Relaxed structures: Ti3TaN

In Ti3TaN, every Ti atom was replaced by V, Zr or Hf. Each began in the structure of Ti3TaN, and the atoms and the lattice relaxed within its symmetry.

Ti3TaN (Pm-3m), relaxed in rev-vdW-DF2 (VASP):
{"group": "Pm-3m", "cell": {"a": 4.151}, "sites": [["N", "1b", 0.5, 0.5, 0.5], ["Ta", "1a", 0, 0, 0], ["Ti", "3c", 0, 0.5, 0.5]]}

Ti3TaN (Pm-3m), relaxed in SG4 (VASP):
{"group": "Pm-3m", "cell": {"a": 4.132}, "sites": [["N", "1b", 0.5, 0.5, 0.5], ["Ta", "1a", 0, 0, 0], ["Ti", "3c", 0, 0.5, 0.5]]}

Ti3TaN (Pm-3m), relaxed in HISS+SOC (our DFT code):
{"group": "Pm-3m", "cell": {"a": 4.145}, "sites": [["N", "1b", 0.5, 0.5, 0.5], ["Ta", "1a", 0, 0, 0], ["Ti", "3c", 0, 0.5, 0.5]]}

V3TaN (Pm-3m), relaxed in PBEsol (our DFT code):
{"group": "Pm-3m", "cell": {"a": 3.955}, "sites": [["N", "1b", 0.5, 0.5, 0.5], ["Ta", "1a", 0, 0, 0], ["V", "3c", 0, 0.5, 0.5]]}

V3TaN (Pm-3m), relaxed in SG4 (VASP):
{"group": "Pm-3m", "cell": {"a": 3.96}, "sites": [["N", "1b", 0.5, 0.5, 0.5], ["Ta", "1a", 0, 0, 0], ["V", "3c", 0, 0.5, 0.5]]}

V3TaN (Pm-3m), relaxed in r2SCAN+SOC (our DFT code):
{"group": "Pm-3m", "cell": {"a": 3.979}, "sites": [["N", "1b", 0.5, 0.5, 0.5], ["Ta", "1a", 0, 0, 0], ["V", "3c", 0, 0.5, 0.5]]}

V3TaN (Pm-3m), relaxed in HISS+SOC (our DFT code):
{"group": "Pm-3m", "cell": {"a": 3.976}, "sites": [["N", "1b", 0.5, 0.5, 0.5], ["Ta", "1a", 0, 0, 0], ["V", "3c", 0, 0.5, 0.5]]}

V3TaN (Pm-3m), relaxed in HSE06 (our DFT code):
{"group": "Pm-3m", "cell": {"a": 3.957}, "sites": [["N", "1b", 0.5, 0.5, 0.5], ["Ta", "1a", 0, 0, 0], ["V", "3c", 0, 0.5, 0.5]]}

V3TaN (Pm-3m), relaxed in LDA (SIESTA):
{"group": "Pm-3m", "cell": {"a": 3.928}, "sites": [["N", "1b", 0.5, 0.5, 0.5], ["Ta", "1a", 0, 0, 0], ["V", "3c", 0, 0.5, 0.5]]}

Zr3TaN (Pm-3m), relaxed in SG4 (VASP):
{"group": "Pm-3m", "cell": {"a": 4.453}, "sites": [["N", "1b", 0.5, 0.5, 0.5], ["Ta", "1a", 0, 0, 0], ["Zr", "3c", 0, 0.5, 0.5]]}

Zr3TaN (Pm-3m), relaxed in HISS+SOC (our DFT code):
{"group": "Pm-3m", "cell": {"a": 4.486}, "sites": [["N", "1b", 0.5, 0.5, 0.5], ["Ta", "1a", 0, 0, 0], ["Zr", "3c", 0, 0.5, 0.5]]}

Hf3TaN (Pm-3m), relaxed in rev-vdW-DF2 (VASP):
{"group": "Pm-3m", "cell": {"a": 4.422}, "sites": [["Hf", "3c", 0, 0.5, 0.5], ["N", "1b", 0.5, 0.5, 0.5], ["Ta", "1a", 0, 0, 0]]}

Hf3TaN (Pm-3m), relaxed in SG4 (VASP):
{"group": "Pm-3m", "cell": {"a": 4.403}, "sites": [["Hf", "3c", 0, 0.5, 0.5], ["N", "1b", 0.5, 0.5, 0.5], ["Ta", "1a", 0, 0, 0]]}

Hf3TaN (Pm-3m), relaxed in r2SCAN+SOC (our DFT code):
{"group": "Pm-3m", "cell": {"a": 4.437}, "sites": [["Hf", "3c", 0, 0.5, 0.5], ["N", "1b", 0.5, 0.5, 0.5], ["Ta", "1a", 0, 0, 0]]}

Hf3TaN (Pm-3m), relaxed in HISS+SOC (our DFT code):
{"group": "Pm-3m", "cell": {"a": 4.444}, "sites": [["Hf", "3c", 0, 0.5, 0.5], ["N", "1b", 0.5, 0.5, 0.5], ["Ta", "1a", 0, 0, 0]]}

Hf3TaN (Pm-3m), relaxed in HSE06 (our DFT code):
{"group": "Pm-3m", "cell": {"a": 4.452}, "sites": [["Hf", "3c", 0, 0.5, 0.5], ["N", "1b", 0.5, 0.5, 0.5], ["Ta", "1a", 0, 0, 0]]}

Hf3TaN (Pm-3m), relaxed in LDA (SIESTA):
{"group": "Pm-3m", "cell": {"a": 4.355}, "sites": [["Hf", "3c", 0, 0.5, 0.5], ["N", "1b", 0.5, 0.5, 0.5], ["Ta", "1a", 0, 0, 0]]}

Zr3TaN (Pm-3m), held on the lattice of Ti3TaN, relaxed in r2SCAN (our DFT code):
{"group": "Pm-3m", "cell": {"a": 4.163}, "sites": [["N", "1b", 0.5, 0.5, 0.5], ["Ta", "1a", 0, 0, 0], ["Zr", "3c", 0, 0.5, 0.5]]}

Zr3TaN (Pm-3m), held on the lattice of Ti3TaN, relaxed in PBEsol (our DFT code):
{"group": "Pm-3m", "cell": {"a": 4.128}, "sites": [["N", "1b", 0.5, 0.5, 0.5], ["Ta", "1a", 0, 0, 0], ["Zr", "3c", 0, 0.5, 0.5]]}

Zr3TaN (Pm-3m), held on the lattice of Ti3TaN, relaxed in SG4 (VASP):
{"group": "Pm-3m", "cell": {"a": 4.132}, "sites": [["N", "1b", 0.5, 0.5, 0.5], ["Ta", "1a", 0, 0, 0], ["Zr", "3c", 0, 0.5, 0.5]]}

Zr3TaN (Pm-3m), held on the lattice of Ti3TaN, relaxed in r2SCAN+SOC (our DFT code):
{"group": "Pm-3m", "cell": {"a": 4.161}, "sites": [["N", "1b", 0.5, 0.5, 0.5], ["Ta", "1a", 0, 0, 0], ["Zr", "3c", 0, 0.5, 0.5]]}

Zr3TaN (Pm-3m), held on the lattice of Ti3TaN, relaxed in HISS+SOC (our DFT code):
{"group": "Pm-3m", "cell": {"a": 4.145}, "sites": [["N", "1b", 0.5, 0.5, 0.5], ["Ta", "1a", 0, 0, 0], ["Zr", "3c", 0, 0.5, 0.5]]}

Zr3TaN (Pm-3m), held on the lattice of Ti3TaN, relaxed in HSE06 (our DFT code):
{"group": "Pm-3m", "cell": {"a": 4.153}, "sites": [["N", "1b", 0.5, 0.5, 0.5], ["Ta", "1a", 0, 0, 0], ["Zr", "3c", 0, 0.5, 0.5]]}

Zr3TaN (Pm-3m), held on the lattice of Ti3TaN, relaxed in LDA (SIESTA):
{"group": "Pm-3m", "cell": {"a": 4.095}, "sites": [["N", "1b", 0.5, 0.5, 0.5], ["Ta", "1a", 0, 0, 0], ["Zr", "3c", 0, 0.5, 0.5]]}
